Crystal record: YAlHfN2 (C2/m)

This crystal was built from Sc2HfN2 (R-3m) by replacing Sc by Al, then replacing 50% of the Al by Y in an ordered pattern.

We optimised the atoms and lattice with plane-wave r2SCAN+D3(BJ), keeping the symmetry. For comparison we relaxed it with the hybrid HSE06+D3(BJ) and rVV10.

Computing times, on virtual CPUs of a shared AMD EPYC server
Method | k-points | One run
r2SCAN+D3(BJ) | 10×6×10 | 3.3 min on 1 CPU
rVV10 | 10×6×10 | 97 s on 1 CPU
r2SCAN | 10×6×10 | 2.2 min on 1 CPU
HSEsol | 10×6×10 | 3.1 min on 12 CPUs
HSE06+D3(BJ) | 10×6×10 | 2.7 min on 12 CPUs
One run is the wall time to compute the 10-atom cell from scratch, at fixed geometry with those k-points, plus any analysis of its bands, orbitals and charges, which differs between methods.

HSE06+D3(BJ): In tests on layered crystals, this functional made a layer's own lattice about 1% too small, and put the layers about 3% too close. HSE06+D3(BJ) tends to make a metal's bands too wide and its moments too large, so a GGA is often nearer to measurement. The density of states is a broadened average over interpolated bands, and can be 20% or more from the value at the Fermi level itself.

Property | r2SCAN+D3(BJ) | HSE06+D3(BJ) | rVV10
Formation energy (eV/atom) | −1.384 | −1.366 | −1.208
Volume per atom (Å³) | 13.83 | 13.44 | 14.37
Bulk modulus (GPa) | n/a | n/a | 136
Density of states within 0.4 eV of E_F (states/eV per atom) | 0.39 | 0.32 | 0.43
Shear modulus (GPa) | n/a | n/a | 67
Debye temperature from elasticity (K) | n/a | n/a | 409

It has no band gap in r2SCAN+D3(BJ), and the states at the Fermi level are mainly Y d and Hf d. It has none in HSEsol or HSE06+D3(BJ) either.

At 0 K, r2SCAN+D3(BJ) finds no imaginary vibration at the zone centre.

The crystal is monoclinic (C2/m). Its primitive cell in fractional coordinates:
a, b, c = 3.143, 5.452, 8.414 Å; α, β, γ = 102.22°, 100.77°, 90°
N 0.5796 0.2045 0.1593
N 0.081 0.7344 0.1619
N 0.9204 0.2955 0.8407
N 0.419 0.7656 0.8381
Y 0.3214 0.054 0.6428
Y 0.1786 0.446 0.3572
Al 0.8519 0.5634 0.7037
Al 0.6481 0.9366 0.2963
Hf 0.9962 0.0045 0.9924
Hf 0.5038 0.4955 0.0076